Trigonal Rh2CuAl9 from first principles

This crystal was modelled from Ag2CuAl9 (P-3m1; itself made from AgAl3 by substitution) by replacing Ag by Rh.

How was it computed?
Our DFT code relaxed the cell in r2SCAN, with our DFT code's soft PAW datasets, plane waves to 500 eV, Gaussian smearing of 0.1 eV. A copy was also relaxed with the hybrid HSE06 (our DFT code) and PBEsol (our DFT code).

Computing times, on virtual CPUs of a shared AMD EPYC server
Method | k-points | One run
r2SCAN (our DFT code) | 7×7×5 | 38 s on 1 CPU
PBEsol (our DFT code) | 7×7×5 | 20 s on 1 CPU
r2SCAN-L (VASP) | 7×7×5 | not given
r2SCAN+SOC (our DFT code) | 7×7×5 | 67 s on 1 CPU
HSE06 (our DFT code) | 7×7×5 | 32 s on 6 CPUs
HSE12s (our DFT code) | 7×7×5 | 35 s on 6 CPUs
PBEsol+DMFT (w2dynamics) | 8×8×6 | not given
One run is the wall time to compute the 12-atom cell from scratch, at fixed geometry with those k-points, plus any analysis of its bands, orbitals and charges, which differs between methods. DMFT's k-points and times are for primitive cells, which can have fewer atoms, and one run covers its bands and all the iterations of its loop.

HSE06 tends to make a metal's bands too wide and its moments too large, so a GGA is often nearer to measurement. The density of states is a broadened average over interpolated bands, and can be 20% or more from the value at the Fermi level itself.

What does the calculation predict?
Property | Method and value
Formation energy (eV/atom) | r2SCAN gives −0.353, HSE06 gives −0.392, PBEsol gives −0.321
Volume per atom (Å³) | r2SCAN gives 14.40, HSE06 gives 14.57, PBEsol gives 14.41
Density of states within 0.4 eV of E_F (states/eV per atom) | r2SCAN gives 0.41, HSE06 gives 0.35, PBEsol gives 0.43
Highest phonon at Γ (cm⁻¹) | HSE06 gives 400, PBEsol gives 401

It has no band gap in r2SCAN, and the states at the Fermi level are mainly Al p, Al s and Rh d. It has none in HSE06 or HSE12s either. Dynamical mean-field theory (PBEsol+DMFT in w2dynamics; U = 4.5 eV and J = 0.67 eV on Rh d) describes the paramagnet at 600 K. Such results depend on U and J. The paramagnet is a Fermi liquid. It has a mass enhancement of 1.0 and no large unscreened d moment.

What is known of its stability?
At 0 K, HSE06 finds it unstable against strain, though the hybrid HSE12s in our DFT code finds no imaginary vibration at the zone centre.

Where are the atoms?
The crystal is trigonal (P-3m1). Its primitive cell in fractional coordinates:
a, b, c = 5.441, 5.441, 6.74 Å; α, β, γ = 90°, 90°, 120°
Al 0.1658 0.8342 0.3323
Al 0 0.5 0
Al 0.5 0 0
Al 0.5 0.5 0
Al 0.3316 0.1658 0.6677
Al 0.8342 0.6684 0.6677
Al 0.8342 0.1658 0.6677
Al 0.6684 0.8342 0.3323
Al 0.1658 0.3316 0.3323
Cu 0 0 0
Rh 0.3333 0.6667 0.66
Rh 0.6667 0.3333 0.34